Crystal record: Li3V3S5Se (Cm)

The starting structure is that of LiVS2 (P-3m1), with 1/6 of the S replaced by Se in one ordered arrangement.

Method
Structure relaxed by PBEsol in the program GPAW. Relaxed separately: the machine-learned potential PET-OMAD-S.

Computing times, on virtual CPUs of a shared server
Method | k-points | One run
PBEsol (GPAW) | 10×5×10 | 4.5 min on 8 CPUs
PET-OMAD-S | n/a | under 1 s on 1 CPU
One run is the wall time to compute the 12-atom cell from scratch, at fixed geometry with those k-points, plus any analysis of its bands, orbitals and charges, which differs between methods.

A machine-learned potential finds that this structure, once disturbed, distorts and gains at least 6 meV per atom. The density of states is a broadened average over interpolated bands, and can be 20% or more from the value at the Fermi level itself. The formation energy's elemental references include the S8 molecule.

Properties
Method | Formation energy (eV/atom) | Volume per atom (Å³) | Bulk modulus (GPa) | Density of states within 0.4 eV of E_F (states/eV per atom)
PBEsol | −1.137 | 14.78 | n/a | 0.48
PET-OMAD-S | −1.150 | 14.57 | 72 | n/a

It has no band gap in PBEsol, and the states at the Fermi level are mainly V d.

Stability
At 0 K, PET-OMAD-S finds it unstable, with imaginary vibration in a supercell of 24 atoms (down to 103i cm⁻¹).

Structure
data_Li3V3S5Se
_symmetry_space_group_name_H-M 'Cm'
_symmetry_Int_Tables_number 8
_cell_length_a 17.13
_cell_length_b 3.296
_cell_length_c 6.282
_cell_angle_alpha 90
_cell_angle_beta 90.05
_cell_angle_gamma 90
loop_
_atom_site_label
_atom_site_fract_x
_atom_site_fract_y
_atom_site_fract_z
Li1 0.0039 0 0.4963
Li2 0.6623 0 0.4757
Li3 0.3333 0 0.5055
S1 0.111 0 0.1983
S2 0.7821 0 0.2445
S3 0.2248 0 0.7611
S4 0.4415 0 0.2482
S5 0.8851 0 0.7654
V1 0.9795 0 0.0096
V2 0.6868 0 0.0012
V3 0.3335 0 0.0043
Se1 0.5562 0 0.79